Relaxed structures: Zn2SeTe

One point defect at a time was put into Zn2SeTe: Zn vacancy (next to 1 Se and 3 Te); Zn vacancy (next to 3 Se and 1 Te). The perfect cell has 36 atoms. Its lattice was held, and the atoms relaxed.

A neutral Zn vacancy (next to 1 Se and 3 Te) in Zn2SeTe (P3m1), 36-atom cell, spin-polarized, relaxed in PBE (Quantum ESPRESSO):
{"group": "R3m", "cell": {"a": 12.623, "c": 20.736}, "sites": [["Se", "3a", 0, 0, 0.007], ["Se", "3a", 0, 0, 0.3487], ["Se", "3a", 0, 0, 0.6799], ["Se", "18c", 0.002, 0.334, 0.6811], ["Te", "9b", 0.2005, 0.1003, 0.8475], ["Te", "9b", 0.2218, 0.4436, 0.1793], ["Te", "9b", 0.2219, 0.4438, 0.8467], ["Zn", "3a", 0, 0, 0.23], ["Zn", "3a", 0, 0, 0.5612], ["Zn", "9b", 0.2105, 0.1052, 0.05], ["Zn", "9b", 0.221, 0.4421, 0.0488], ["Zn", "9b", 0.222, 0.4439, 0.3858], ["Zn", "18c", 0.007, 0.3381, 0.5614]]}

A neutral Zn vacancy (next to 3 Se and 1 Te) in Zn2SeTe (P3m1), 36-atom cell, relaxed in PBE (Quantum ESPRESSO):
{"group": "R3m", "cell": {"a": 12.623, "c": 20.736}, "sites": [["Se", "9b", 0.1102, 0.5551, 0.2379], ["Se", "9b", 0.1106, 0.2211, 0.9048], ["Se", "9b", 0.1106, 0.2212, 0.236], ["Te", "3a", 0, 0, 0.0567], ["Te", "3a", 0, 0, 0.402], ["Te", "3a", 0, 0, 0.7372], ["Te", "18c", 0.0003, 0.3329, 0.0679], ["Zn", "3a", 0, 0, 0.2713], ["Zn", "3a", 0, 0, 0.6067], ["Zn", "9b", 0.1054, 0.2109, 0.117], ["Zn", "9b", 0.107, 0.5535, 0.4551], ["Zn", "9b", 0.1109, 0.5555, 0.1192], ["Zn", "18c", 0, 0.3396, 0.6032]]}
